Relaxed structures: In2B

Films of In2B with (001) faces were cut to different thicknesses. Each has the bulk's composition, and bare surfaces. The in-plane lattice was held at the bulk's, and all atoms relaxed.

The (001) surface of In2B (Pnnm), 3.8 Å film, relaxed in PBE (Quantum ESPRESSO):
6
Lattice="5.2872 0 0 0 5.8752 0 0 0 14.8936" pbc="T T F"
In 3.669 1.107 6.559
In 1.618 4.768 6.559
B 2.644 2.938 7.258
B 0 0 7.636
In 1.025 1.831 8.335
In 4.262 4.044 8.335

The (001) surface of In2B (Pnnm), 5.7 Å film, relaxed in PBE (Quantum ESPRESSO):
9
Lattice="5.2872 0 0 0 5.8752 0 0 0 16.7873" pbc="T T F"
In 3.929 1.021 6.46
In 1.358 4.854 6.46
B 2.644 2.938 6.94
B 0 0 8.394
In 1.233 1.858 8.394
In 4.054 4.018 8.394
B 2.644 2.938 9.847
In 3.929 1.021 10.328
In 1.358 4.854 10.328

The (001) surface of In2B (Pnnm), 7.6 Å film, relaxed in PBE (Quantum ESPRESSO):
12
Lattice="5.2872 0 0 0 5.8752 0 0 0 18.6809" pbc="T T F"
In 3.774 1.005 6.509
In 1.514 4.87 6.509
B 2.644 2.938 6.932
B 0 0 8.172
In 1.278 1.935 8.513
In 4.009 3.94 8.513
In 3.921 1.002 10.168
In 1.366 4.873 10.168
B 2.644 2.938 10.509
B 0 0 11.749
In 1.13 1.933 12.171
In 4.157 3.943 12.171

The (001) surface of In2B (Pnnm), 9.5 Å film, relaxed in PBE (Quantum ESPRESSO):
15
Lattice="5.2872 0 0 0 5.8752 0 0 0 20.5746" pbc="T T F"
In 3.908 0.984 6.27
In 1.379 4.891 6.27
B 2.644 2.938 6.77
In 1.344 1.854 8.329
In 3.943 4.022 8.329
B 0 0 8.535
In 4.015 1.079 10.287
B 2.644 2.938 10.287
In 1.272 4.796 10.287
B 0 0 12.04
In 1.344 1.854 12.245
In 3.943 4.022 12.245
B 2.644 2.938 13.805
In 3.908 0.984 14.304
In 1.379 4.891 14.304
